Tetragonal FeVSbO6 from first principles

The starting structure is Materials Project mp-1216330.

VASP relaxed the atoms and the lattice in PBE+U, with PBE PAW potentials (O, V_pv, Fe_pv, Sb), a 520 eV cutoff, Gaussian smearing of 0.05 eV, U = 3.25 eV on V d, U = 5.3 eV on Fe d and 5×5×3 k-points along the computed cell's own vectors. r2SCAN was run once at that geometry, with no U, from the same starting spins. The spins are collinear and spin–orbit coupling is left out, so no moment has an orbital part. An atom's moment is the part within a sphere round it, so the atoms' moments needn't add up to the cell's. In a test, such moments on V to Ni lay typically 0.2 to 0.4 μB from measured ordered moments. In a test, a search of spin orders like the one below ended with antiparallel spins for three in four known antiferromagnets, and with parallel ones for seven in eight ferromagnets.

Computing times, on virtual CPUs of a shared Intel Xeon server
Method | k-points | Work | Runs | Total CPU time
PBE+U (VASP) | 5×5×3 | 1 cell of 18 atoms, relaxed | 6 | 38 min
r2SCAN (VASP) | 5×5×3 | 1 cell of 18 atoms, fixed geometry | 1 | 16 min
A total includes any relaxation, mostly from another method's geometry, and further runs for band edges, spin states, other properties or references, whose cells and meshes can differ.

The PBE+U formation energy is against the pure elements, each relaxed by the same method but with no U on V or Fe. It includes the fitted corrections of Wang et al. (2021) that the Materials Project uses: −0.687 eV for each O, −1.700 eV for each V and −2.256 eV for each Fe. In a test on known compounds, such values lay typically 0.05 eV per atom from measured enthalpies, and over 0.18 in one case of ten. It doesn't show whether the crystal is stable against other compounds.

The crystal is tetragonal (P42nm). Its 18-atom cell in JSON:
{"lattice_angstrom": [[4.6368, 0.0, 0.0], [0.0, 4.6368, 0.0], [0.0, 0.0, 9.2584]], "species": ["O", "O", "O", "O", "O", "O", "O", "O", "O", "O", "O", "O", "V", "V", "Fe", "Fe", "Sb", "Sb"], "fractional": [[0.6918, 0.3082, 0.1637], [0.3082, 0.6918, 0.1637], [0.8082, 0.8082, 0.6637], [0.1918, 0.1918, 0.6637], [0.7022, 0.2978, 0.498], [0.2978, 0.7022, 0.498], [0.7978, 0.7978, 0.998], [0.2022, 0.2022, 0.998], [0.6939, 0.3061, 0.8368], [0.3061, 0.6939, 0.8368], [0.8061, 0.8061, 0.3368], [0.1939, 0.1939, 0.3368], [0.5, 0.5, 0.0006], [0.0, 0.0, 0.5006], [0.0, 0.0, 0.1689], [0.5, 0.5, 0.6689], [0.0, 0.0, 0.8337], [0.5, 0.5, 0.3337]]}

Spin moments in μB, in the same order of atoms:
PBE+U: 0.09 0.09 0.09 0.09 0.09 0.09 0.09 0.09 0.10 0.10 0.10 0.10 −0.97 −0.97 4.32 4.32 0.00 0.00
r2SCAN: 0.11 0.11 0.11 0.11 0.12 0.12 0.12 0.12 0.12 0.12 0.12 0.12 −0.93 −0.93 4.14 4.14 −0.01 −0.01

Property | Method and value
Net spin moment of the 18-atom cell | PBE+U gives 8.00 μB, r2SCAN gives 8.00 μB
Formation energy | PBE+U gives −2.061 eV/atom
Volume | PBE+U gives 11.06 Å³ per atom

In PBE+U the state given has antiparallel spins that don't cancel, and a gap at the computed k-points. Its spins started with sizes of 3 μB on V and 5 μB on Fe. The crystal was first relaxed from a start with parallel spins, and two other patterns of signs were then tried at that geometry. The lower lay 9 meV per atom of Fe or V below the first state, so it was relaxed in its turn and is the one given. The first had parallel spins, with a net moment of 12.00 μB for this cell. So small a difference leaves the true order open. The relaxation kept the symmetry of the atoms and their starting spins. Any distortions of under 0.02 Å were then averaged out.